Relaxed structures: CaLa2Te3

Shear strain was applied to CaLa2Te3 between [0001] and [1-100]. The strain is the decrease of the right angle between them, in hundredths of a radian. Indices refer to the conventional cell of the ordered crystal (P-3m1). On the cubic axes of the simpler crystal in which Ca and La aren't told apart, [0001] is of the type <111> and [1-100] is of the type <211>. Only the atoms relaxed in the strained cells.

CaLa2Te3 (P-3m1), relaxed in OFR2 (VASP):
{"group": "P-3m1", "cell": {"a": 4.499, "c": 11.083}, "sites": [["Ca", "1a", 0, 0, 0], ["La", "2d", "1/3", "2/3", 0.3391], ["Te", "1b", 0, 0, 0.5], ["Te", "2d", "1/3", "2/3", 0.8397]]}

CaLa2Te3 (P-3m1), relaxed in HSE03 (our DFT code):
{"group": "P-3m1", "cell": {"a": 4.532, "c": 11.241}, "sites": [["Ca", "1a", 0, 0, 0], ["La", "2d", "1/3", "2/3", 0.3398], ["Te", "1b", 0, 0, 0.5], ["Te", "2d", "1/3", "2/3", 0.8391]]}

CaLa2Te3 (P-3m1), relaxed in AM05 (SIESTA):
{"group": "P-3m1", "cell": {"a": 4.508, "c": 11.121}, "sites": [["Ca", "1a", 0, 0, 0], ["La", "2d", "1/3", "2/3", 0.3387], ["Te", "1b", 0, 0, 0.5], ["Te", "2d", "1/3", "2/3", 0.8403]]}

CaLa2Te3 (P-3m1), +1.8% shear strain between [0001] and [1-100], relaxed in r2SCAN (our DFT code):
{"group": "C2/m", "cell": {"a": 7.901, "b": 4.561, "c": 11.228, "beta": 91.03}, "sites": [["Ca", "2a", 0, 0, 0], ["La", "4i", 0.1654, 0.5, 0.34], ["Te", "2c", 0, 0, 0.5], ["Te", "4i", 0.168, 0.5, 0.8398]]}

CaLa2Te3 (P-3m1), +1.8% shear strain between [0001] and [1-100], relaxed in PBEsol (our DFT code):
{"group": "C2/m", "cell": {"a": 7.772, "b": 4.487, "c": 11.057, "beta": 91.03}, "sites": [["Ca", "2a", 0, 0, 0], ["La", "4i", 0.1654, 0.5, 0.3379], ["Te", "2c", 0, 0, 0.5], ["Te", "4i", 0.1681, 0.5, 0.8399]]}

CaLa2Te3 (P-3m1), +1.8% shear strain between [0001] and [1-100], relaxed in LDA (VASP):
{"group": "C2/m", "cell": {"a": 7.712, "b": 4.452, "c": 10.963, "beta": 91.03}, "sites": [["Ca", "2a", 0, 0, 0], ["La", "4i", 0.1654, 0.5, 0.3367], ["Te", "2c", 0, 0, 0.5], ["Te", "4i", 0.168, 0.5, 0.8411]]}

CaLa2Te3 (P-3m1), +1.8% shear strain between [0001] and [1-100], relaxed in r2SCAN+SOC (our DFT code):
{"group": "C2/m", "cell": {"a": 7.9, "b": 4.561, "c": 11.23, "beta": 91.03}, "sites": [["Ca", "2a", 0, 0, 0], ["La", "4i", 0.1654, 0.5, 0.34], ["Te", "2c", 0, 0, 0.5], ["Te", "4i", 0.168, 0.5, 0.8398]]}

CaLa2Te3 (P-3m1), +1.8% shear strain between [0001] and [1-100], relaxed in OFR2 (VASP):
{"group": "C2/m", "cell": {"a": 7.794, "b": 4.499, "c": 11.081, "beta": 91.03}, "sites": [["Ca", "2a", 0, 0, 0], ["La", "4i", 0.1654, 0.5, 0.3393], ["Te", "2c", 0, 0, 0.5], ["Te", "4i", 0.168, 0.5, 0.8397]]}

CaLa2Te3 (P-3m1), +1.8% shear strain between [0001] and [1-100], relaxed in HSE06 (our DFT code):
{"group": "C2/m", "cell": {"a": 7.848, "b": 4.531, "c": 11.229, "beta": 91.03}, "sites": [["Ca", "2a", 0, 0, 0], ["La", "4i", 0.1654, 0.5, 0.3403], ["Te", "2c", 0, 0, 0.5], ["Te", "4i", 0.1681, 0.5, 0.839]]}

CaLa2Te3 (P-3m1), +1.8% shear strain between [0001] and [1-100], relaxed in HSE03 (our DFT code):
{"group": "C2/m", "cell": {"a": 7.851, "b": 4.533, "c": 11.24, "beta": 91.03}, "sites": [["Ca", "2a", 0, 0, 0], ["La", "4i", 0.1654, 0.5, 0.3398], ["Te", "2c", 0, 0, 0.5], ["Te", "4i", 0.1681, 0.5, 0.8391]]}

CaLa2Te3 (P-3m1), +1.8% shear strain between [0001] and [1-100], relaxed in AM05 (SIESTA):
{"group": "C2/m", "cell": {"a": 7.809, "b": 4.508, "c": 11.122, "beta": 91.03}, "sites": [["Ca", "2a", 0, 0, 0], ["La", "4i", 0.1654, 0.5, 0.3388], ["Te", "2c", 0, 0, 0.5], ["Te", "4i", 0.168, 0.5, 0.8401]]}

CaLa2Te3 (P-3m1), +3.6% shear strain between [0001] and [1-100], relaxed in r2SCAN (our DFT code):
{"group": "C2/m", "cell": {"a": 7.902, "b": 4.561, "c": 11.229, "beta": 92.06}, "sites": [["Ca", "2a", 0, 0, 0], ["La", "4i", 0.1641, 0.5, 0.3401], ["Te", "2c", 0, 0, 0.5], ["Te", "4i", 0.1692, 0.5, 0.8397]]}

CaLa2Te3 (P-3m1), +3.6% shear strain between [0001] and [1-100], relaxed in PBEsol (our DFT code):
{"group": "C2/m", "cell": {"a": 7.773, "b": 4.487, "c": 11.059, "beta": 92.06}, "sites": [["Ca", "2a", 0, 0, 0], ["La", "4i", 0.1642, 0.5, 0.338], ["Te", "2c", 0, 0, 0.5], ["Te", "4i", 0.1695, 0.5, 0.8398]]}

CaLa2Te3 (P-3m1), +3.6% shear strain between [0001] and [1-100], relaxed in LDA (VASP):
{"group": "C2/m", "cell": {"a": 7.712, "b": 4.452, "c": 10.964, "beta": 92.06}, "sites": [["Ca", "2a", 0, 0, 0], ["La", "4i", 0.1643, 0.5, 0.3368], ["Te", "2c", 0, 0, 0.5], ["Te", "4i", 0.1693, 0.5, 0.8411]]}

CaLa2Te3 (P-3m1), +3.6% shear strain between [0001] and [1-100], relaxed in r2SCAN+SOC (our DFT code):
{"group": "C2/m", "cell": {"a": 7.901, "b": 4.561, "c": 11.231, "beta": 92.06}, "sites": [["Ca", "2a", 0, 0, 0], ["La", "4i", 0.1641, 0.5, 0.34], ["Te", "2c", 0, 0, 0.5], ["Te", "4i", 0.1692, 0.5, 0.8397]]}

CaLa2Te3 (P-3m1), +3.6% shear strain between [0001] and [1-100], relaxed in OFR2 (VASP):
{"group": "C2/m", "cell": {"a": 7.794, "b": 4.499, "c": 11.082, "beta": 92.06}, "sites": [["Ca", "2a", 0, 0, 0], ["La", "4i", 0.1641, 0.5, 0.3392], ["Te", "2c", 0, 0, 0.5], ["Te", "4i", 0.1693, 0.5, 0.8396]]}

CaLa2Te3 (P-3m1), +3.6% shear strain between [0001] and [1-100], relaxed in HSE06 (our DFT code):
{"group": "C2/m", "cell": {"a": 7.849, "b": 4.531, "c": 11.231, "beta": 92.06}, "sites": [["Ca", "2a", 0, 0, 0], ["La", "4i", 0.1642, 0.5, 0.3405], ["Te", "2c", 0, 0, 0.5], ["Te", "4i", 0.1694, 0.5, 0.8389]]}

CaLa2Te3 (P-3m1), +3.6% shear strain between [0001] and [1-100], relaxed in HSE03 (our DFT code):
{"group": "C2/m", "cell": {"a": 7.852, "b": 4.533, "c": 11.241, "beta": 92.06}, "sites": [["Ca", "2a", 0, 0, 0], ["La", "4i", 0.1642, 0.5, 0.3399], ["Te", "2c", 0, 0, 0.5], ["Te", "4i", 0.1694, 0.5, 0.839]]}

CaLa2Te3 (P-3m1), +3.6% shear strain between [0001] and [1-100], relaxed in AM05 (SIESTA):
{"group": "C2/m", "cell": {"a": 7.81, "b": 4.508, "c": 11.123, "beta": 92.06}, "sites": [["Ca", "2a", 0, 0, 0], ["La", "4i", 0.1643, 0.5, 0.3389], ["Te", "2c", 0, 0, 0.5], ["Te", "4i", 0.1694, 0.5, 0.84]]}

CaLa2Te3 (P-3m1), +5.4% shear strain between [0001] and [1-100], relaxed in r2SCAN (our DFT code):
{"group": "C2/m", "cell": {"a": 7.903, "b": 4.561, "c": 11.231, "beta": 93.09}, "sites": [["Ca", "2a", 0, 0, 0], ["La", "4i", 0.1629, 0.5, 0.3402], ["Te", "2c", 0, 0, 0.5], ["Te", "4i", 0.1705, 0.5, 0.8396]]}

CaLa2Te3 (P-3m1), +5.4% shear strain between [0001] and [1-100], relaxed in PBEsol (our DFT code):
{"group": "C2/m", "cell": {"a": 7.774, "b": 4.487, "c": 11.061, "beta": 93.09}, "sites": [["Ca", "2a", 0, 0, 0], ["La", "4i", 0.163, 0.5, 0.3382], ["Te", "2c", 0, 0, 0.5], ["Te", "4i", 0.1708, 0.5, 0.8396]]}

CaLa2Te3 (P-3m1), +5.4% shear strain between [0001] and [1-100], relaxed in LDA (VASP):
{"group": "C2/m", "cell": {"a": 7.714, "b": 4.452, "c": 10.966, "beta": 93.09}, "sites": [["Ca", "2a", 0, 0, 0], ["La", "4i", 0.1632, 0.5, 0.3369], ["Te", "2c", 0, 0, 0.5], ["Te", "4i", 0.1706, 0.5, 0.8409]]}

CaLa2Te3 (P-3m1), +5.4% shear strain between [0001] and [1-100], relaxed in r2SCAN+SOC (our DFT code):
{"group": "C2/m", "cell": {"a": 7.902, "b": 4.561, "c": 11.233, "beta": 93.09}, "sites": [["Ca", "2a", 0, 0, 0], ["La", "4i", 0.1629, 0.5, 0.3402], ["Te", "2c", 0, 0, 0.5], ["Te", "4i", 0.1704, 0.5, 0.8396]]}

CaLa2Te3 (P-3m1), +5.4% shear strain between [0001] and [1-100], relaxed in OFR2 (VASP):
{"group": "C2/m", "cell": {"a": 7.796, "b": 4.499, "c": 11.085, "beta": 93.09}, "sites": [["Ca", "2a", 0, 0, 0], ["La", "4i", 0.1625, 0.5, 0.3395], ["Te", "2c", 0, 0, 0.5], ["Te", "4i", 0.1707, 0.5, 0.8395]]}

CaLa2Te3 (P-3m1), +5.4% shear strain between [0001] and [1-100], relaxed in HSE06 (our DFT code):
{"group": "C2/m", "cell": {"a": 7.851, "b": 4.531, "c": 11.233, "beta": 93.09}, "sites": [["Ca", "2a", 0, 0, 0], ["La", "4i", 0.163, 0.5, 0.3407], ["Te", "2c", 0, 0, 0.5], ["Te", "4i", 0.1707, 0.5, 0.8388]]}

CaLa2Te3 (P-3m1), +5.4% shear strain between [0001] and [1-100], relaxed in HSE03 (our DFT code):
{"group": "C2/m", "cell": {"a": 7.854, "b": 4.533, "c": 11.244, "beta": 93.09}, "sites": [["Ca", "2a", 0, 0, 0], ["La", "4i", 0.1631, 0.5, 0.3401], ["Te", "2c", 0, 0, 0.5], ["Te", "4i", 0.1708, 0.5, 0.8388]]}

CaLa2Te3 (P-3m1), +5.4% shear strain between [0001] and [1-100], relaxed in AM05 (SIESTA):
{"group": "C2/m", "cell": {"a": 7.811, "b": 4.508, "c": 11.126, "beta": 93.09}, "sites": [["Ca", "2a", 0, 0, 0], ["La", "4i", 0.1631, 0.5, 0.339], ["Te", "2c", 0, 0, 0.5], ["Te", "4i", 0.1706, 0.5, 0.8399]]}
